Relaxed structures: LaRhC2

In LaRhC2, one Rh atom in 8 was replaced by Ni or Pd. All runs used one cell of 32 atoms, in which the atoms and the lattice relaxed.

LaRhC2 (P41), relaxed in r2SCAN+rVV10:
{"group": "P4_1", "cell": {"a": 3.966, "c": 15.289}, "sites": [["C", "4a", 0.1567, 0.6552, 0.1374], ["C", "4a", 0.3312, 0.3538, 0.4592], ["La", "4a", 0.1485, 0.8487, 0.75], ["Rh", "4a", 0.3394, 0.3531, 0.594]]}

LaRhC2 (P41), relaxed in HSE06:
{"group": "P4_1", "cell": {"a": 3.967, "c": 15.242}, "sites": [["C", "4a", 0.1567, 0.6554, 0.1372], ["C", "4a", 0.333, 0.352, 0.4587], ["La", "4a", 0.1502, 0.1516, 0.0007], ["Rh", "4a", 0.3412, 0.3489, 0.594]]}

Ni substituting for Rh in LaRhC2 (P41), 1 in 8, relaxed in r2SCAN:
32
Lattice="-3.9496 3.988 -0.0044 -3.949 -3.9874 0.0003 3.9573 -0.0093 15.2351" pbc="T T T"
Rh -5.301 -1.4 1.424
Rh -1.36 -1.394 1.429
C -3.345 -1.375 2.115
C -3.347 2.621 2.095
C -2.569 -1.35 3.218
C -2.567 2.682 3.193
La -4.543 0.611 3.806
La -0.597 0.607 3.807
Rh -2.564 -1.374 5.292
Rh -2.566 2.663 5.264
C -2.582 0.623 5.898
C -2.572 -3.36 5.988
C -2.635 1.395 6.994
C -2.586 -2.608 7.109
La -4.54 -0.628 7.614
La -0.601 -0.63 7.619
Ni -2.569 -2.619 9.066
Rh -2.569 1.377 9.063
C -0.643 -2.624 9.668
C -0.494 1.364 9.68
C -1.448 -2.66 10.733
C -1.302 1.32 10.768
La -3.354 -0.584 11.409
La 0.594 -0.639 11.414
Rh -1.427 -2.627 12.818
Rh -1.365 1.353 12.822
C -1.359 -0.62 13.5
C 2.578 -0.624 13.495
C -1.309 -1.408 14.591
C -1.333 2.591 14.593
La 0.591 -3.393 15.221
La 0.588 0.595 15.225

Ni substituting for Rh in LaRhC2 (P41), 1 in 8, relaxed in PBEsol:
32
Lattice="-3.9045 3.9423 -0.0022 -3.9033 -3.9411 -0.0004 3.909 -0.0042 15.1252" pbc="T T T"
Rh -5.255 -1.406 1.418
Rh -1.359 -1.399 1.423
C -3.323 -1.373 2.097
C -3.325 2.583 2.079
C -2.534 -1.344 3.205
C -2.531 2.641 3.183
La -4.471 0.59 3.769
La -0.573 0.586 3.769
Rh -2.517 2.622 5.228
Rh -2.515 -1.365 5.253
C -2.524 -3.333 5.938
C -2.536 0.604 5.854
C -2.588 1.389 6.954
C -2.54 -2.565 7.061
La -4.47 -0.598 7.557
La -0.578 -0.598 7.561
Ni -2.533 -2.568 9
Rh -2.534 1.383 9
C -0.625 -2.572 9.598
C -0.486 1.367 9.611
C -1.436 -2.61 10.671
C -1.301 1.321 10.706
La -3.337 -0.563 11.312
La 0.566 -0.613 11.318
Rh -1.435 -2.583 12.73
Rh -1.37 1.353 12.74
C -1.358 -0.597 13.4
C 2.532 -0.599 13.395
C -1.309 -1.397 14.497
C -1.334 2.558 14.503
La 0.568 -3.368 15.092
La 0.564 0.574 15.102

Ni substituting for Rh in LaRhC2 (P41), 1 in 8, relaxed in r2SCAN+rVV10:
32
Lattice="-3.935 3.9738 -0.0046 -3.9347 -3.9734 0.0003 3.9432 -0.0098 15.2043" pbc="T T T"
Rh -5.283 -1.397 1.421
Rh -1.357 -1.391 1.427
C -3.335 -1.372 2.111
C -3.336 2.612 2.09
C -2.557 -1.346 3.213
C -2.555 2.673 3.189
La -4.522 0.607 3.797
La -0.592 0.604 3.797
Rh -2.552 -1.371 5.282
Rh -2.554 2.651 5.253
C -2.57 0.618 5.885
C -2.562 -3.35 5.975
C -2.625 1.391 6.981
C -2.575 -2.598 7.097
La -4.523 -0.624 7.599
La -0.598 -0.624 7.604
Ni -2.559 -2.609 9.048
Rh -2.559 1.374 9.046
C -0.641 -2.613 9.647
C -0.491 1.36 9.659
C -1.445 -2.651 10.714
C -1.299 1.315 10.748
La -3.345 -0.584 11.382
La 0.589 -0.638 11.389
Rh -1.425 -2.617 12.793
Rh -1.362 1.349 12.796
C -1.355 -0.616 13.472
C 2.567 -0.62 13.467
C -1.304 -1.406 14.563
C -1.329 2.58 14.566
La 0.59 -3.384 15.186
La 0.588 0.59 15.192

Ni substituting for Rh in LaRhC2 (P41), 1 in 8, relaxed in HSE06:
32
Lattice="-3.9393 3.9697 -0.0077 -3.9404 -3.9707 0.0029 3.9492 -0.0199 15.165" pbc="T T T"
La -3.36 0.605 -0.001
Rh -5.295 -1.384 1.417
Rh -1.365 -1.381 1.425
C -3.34 -1.373 2.101
C -3.339 2.604 2.077
C -2.566 -1.354 3.195
C -2.563 2.659 3.169
La -4.537 0.601 3.795
La -0.601 0.6 3.798
Rh -2.571 2.64 5.232
Rh -2.565 -1.374 5.263
C -2.58 0.62 5.871
C -2.57 -3.348 5.955
C -2.626 1.385 6.962
C -2.572 -2.597 7.066
La -4.53 -0.634 7.58
La -0.6 -0.641 7.586
Ni -2.547 -2.617 9.036
Rh -2.555 1.36 9.031
C -0.637 -2.621 9.626
C -0.5 1.351 9.627
C -1.437 -2.656 10.686
C -1.295 1.308 10.716
La -3.339 -0.589 11.363
La 0.601 -0.637 11.367
Rh -1.407 -2.624 12.768
Rh -1.348 1.34 12.759
C -1.355 -0.63 13.435
C 2.571 -0.635 13.432
C -1.311 -1.412 14.521
C -1.334 2.566 14.519
La 0.589 -3.385 15.162

Pd substituting for Rh in LaRhC2 (P41), 1 in 8, relaxed in r2SCAN:
32
Lattice="-3.9862 3.9819 -0.0034 -3.9842 -3.98 0.0022 3.9875 -0.0117 15.3678" pbc="T T T"
La -3.396 -3.381 0.006
La -3.396 0.6 0.009
Rh -5.356 -1.397 1.441
Rh -1.365 -1.401 1.445
C -3.377 -1.372 2.104
C -3.376 2.611 2.114
C -2.599 -1.324 3.203
C -2.595 2.661 3.212
La -4.591 0.604 3.818
La -0.611 0.603 3.817
Rh -2.593 -1.349 5.263
Rh -2.594 2.64 5.289
C -2.602 -3.361 5.946
C -2.609 0.622 5.94
C -2.613 -2.565 7.027
C -2.649 1.387 7.049
La -4.581 -0.626 7.641
La -0.607 -0.623 7.641
Pd -2.608 -2.615 9.15
Rh -2.63 1.37 9.121
C -0.638 1.362 9.793
C -0.557 -2.624 9.855
C -1.337 -2.662 10.932
C -1.394 1.316 10.904
La -3.385 -0.61 11.556
La 0.597 -0.615 11.556
Rh -1.409 -2.625 12.99
Rh -1.402 1.351 12.966
C 2.603 -0.625 13.649
C -1.377 -0.617 13.651
C -1.334 -1.4 14.746
C -1.333 2.573 14.739

Pd substituting for Rh in LaRhC2 (P41), 1 in 8, relaxed in PBEsol:
32
Lattice="-3.9409 3.9354 -0.0025 -3.9394 -3.9339 0.0009 3.9431 -0.0074 15.249" pbc="T T T"
Rh -5.308 -1.4 1.434
Rh -1.363 -1.406 1.441
C -3.355 -1.37 2.086
C -3.351 2.569 2.094
C -2.563 -1.325 3.191
C -2.559 2.618 3.2
La -4.518 0.581 3.776
La -0.584 0.581 3.776
Rh -2.545 -1.347 5.228
Rh -2.546 2.595 5.252
C -2.555 -3.337 5.9
C -2.562 0.598 5.894
C -2.571 -2.53 6.986
C -2.603 1.379 7.006
La -4.513 -0.593 7.577
La -0.584 -0.593 7.577
Pd -2.566 -2.563 9.078
Rh -2.585 1.377 9.053
C -0.613 1.366 9.714
C -0.543 -2.572 9.769
C -1.383 1.321 10.829
C -1.336 -2.61 10.853
La -3.366 -0.582 11.454
La 0.572 -0.589 11.455
Rh -1.415 -2.58 12.889
Rh -1.404 1.351 12.867
C -1.373 -0.593 13.541
C 2.562 -0.602 13.54
C -1.331 -1.387 14.643
C -1.329 2.54 14.639
La 0.572 -3.369 15.236
La 0.572 0.566 15.242

Pd substituting for Rh in LaRhC2 (P41), 1 in 8, relaxed in r2SCAN+rVV10:
32
Lattice="-3.9713 3.9674 -0.0032 -3.9694 -3.9655 0.002 3.9727 -0.0111 15.3359" pbc="T T T"
La -3.381 -3.371 0.002
La -3.382 0.595 0.005
Rh -5.337 -1.394 1.44
Rh -1.361 -1.398 1.443
C -3.366 -1.368 2.099
C -3.364 2.6 2.109
C -2.585 -1.322 3.199
C -2.583 2.65 3.208
La -4.568 0.601 3.809
La -0.604 0.603 3.805
Rh -2.58 -1.347 5.254
Rh -2.582 2.627 5.28
C -2.591 -3.352 5.934
C -2.597 0.616 5.927
C -2.603 -2.555 7.016
C -2.639 1.384 7.036
La -4.564 -0.619 7.626
La -0.605 -0.617 7.625
Pd -2.597 -2.603 9.131
Rh -2.619 1.368 9.102
C -0.556 -2.613 9.832
C -0.633 1.36 9.772
C -1.338 -2.65 10.91
C -1.392 1.315 10.882
La -3.376 -0.607 11.53
La 0.593 -0.613 11.529
Rh -1.4 1.347 12.938
Rh -1.408 -2.613 12.963
C -1.373 -0.612 13.622
C 2.592 -0.621 13.619
C -1.329 -1.396 14.719
C -1.328 2.563 14.711

Pd substituting for Rh in LaRhC2 (P41), 1 in 8, relaxed in HSE06:
32
Lattice="-3.9761 3.9663 -0.0054 -3.9744 -3.9645 0.0048 3.9764 -0.0207 15.2903" pbc="T T T"
La -3.39 -3.363 0.016
La -3.391 0.604 0.017
Rh -5.35 -1.381 1.436
Rh -1.371 -1.386 1.437
C -3.369 -1.37 2.091
C -3.369 2.598 2.094
C -2.594 -1.327 3.183
C -2.593 2.64 3.186
La -4.583 0.598 3.805
La -0.614 0.599 3.806
Rh -2.593 -1.349 5.239
Rh -2.6 2.622 5.254
C -2.594 -3.347 5.914
C -2.604 0.622 5.911
C -2.592 -2.561 6.994
C -2.642 1.381 7.014
La -4.569 -0.634 7.601
La -0.605 -0.631 7.605
Pd -2.593 -2.613 9.11
Rh -2.614 1.358 9.09
C -0.629 1.348 9.74
C -0.552 -2.622 9.809
C -1.388 1.305 10.842
C -1.332 -2.656 10.873
La -3.374 -0.609 11.508
La 0.6 -0.617 11.508
Rh -1.4 -2.622 12.927
Rh -1.39 1.338 12.897
C -1.377 -0.627 13.578
C 2.592 -0.636 13.574
C -1.338 -1.403 14.669
C -1.34 2.553 14.657
